Crystal record: NiAlPb (F-43m)

This crystal was derived from NiAlGe (F-43m) by replacing Ge by Pb.

Method
VASP relaxed the cell in r2SCAN, with PBE PAW potentials (Al, Ni, Pb_d), a 500 eV cutoff, Gaussian smearing of 0.1 eV. That geometry also served for RPA@r2SCAN (VASP). A copy was also relaxed with the hybrid HSE06 (VASP) and PBEsol (VASP).

Computing times, on virtual CPUs of a shared AMD EPYC server
Method | k-points | One run
r2SCAN (VASP) | 12×12×12 | not given
r2SCAN (GPAW) | 12×12×12 | 92 s on 4 CPUs
PBEsol (VASP) | 12×12×12 | not given
rSCAN (GPAW) | 12×12×12 | 2.4 min on 2 CPUs
mBEEF (VASP) | 12×12×12 | not given
HSEsol (VASP) | 10×10×10 | not given
HSE06 (VASP) | 10×10×10 | not given
RPA@r2SCAN (VASP) | n/a | not given
One run is the wall time to compute the 3-atom cell from scratch, at fixed geometry with those k-points, plus any analysis of its bands, orbitals and charges, which differs between methods. HSEsol (VASP) takes its exact exchange from every second k-point along each axis. HSE06 (VASP) takes its exact exchange from every second k-point along each axis. The RPA's time for a cell covers about twenty starts of its program, on the primitive cell and several k-meshes, which count as one run.

The properties listed below are for a state with no moment on Ni. The RPA's numerical error is about 5 meV per atom in a crystal with a clear gap and 15 in one without, or at times three times that, so it doesn't resolve smaller differences. Its formation energies count from magnetic elements whose own energies can be 0.1 to 0.2 eV per atom off. The Fermi velocity is from interpolated bands, which at times puts it 10 to 20% too low. HSE06 tends to make a metal's bands too wide and its moments too large, so a GGA is often nearer to measurement. The density of states is a broadened average over interpolated bands, and can be 20% or more from the value at the Fermi level itself.

Structure
The crystal is cubic, F-43m (No. 216), with a = 6.043 Å. Its sites are Al 4c (1/4, 1/4, 1/4); Ni 4a (0, 0, 0); Pb 4d (1/4, 1/4, 3/4).

Stability
At 0 K, PBEsol finds no imaginary vibration at the zone centre.

Properties
Property | r2SCAN | HSE06 | PBEsol | RPA@r2SCAN
Formation energy (eV/atom) | −0.080 | −0.137 | −0.085 | −0.088
Volume per atom (Å³) | 18.39 | 18.24 | 18.24 | n/a
Bulk modulus (GPa) | 92 | n/a | 91 | n/a
Density of states at E_F (states/eV per atom) | 0.34 | 0.27 | 0.36 | n/a
Shear modulus (GPa) | 39 | n/a | 37 | n/a
Debye temperature from elasticity (K) | 264 | n/a | 259 | n/a
Highest phonon at Γ (cm⁻¹) | n/a | n/a | 217 | n/a
Mean Fermi velocity (10⁵ m/s) | 9.6 | 12.1 | 9.1 | n/a

It has no band gap in r2SCAN. It has none in HSEsol or HSE06 either.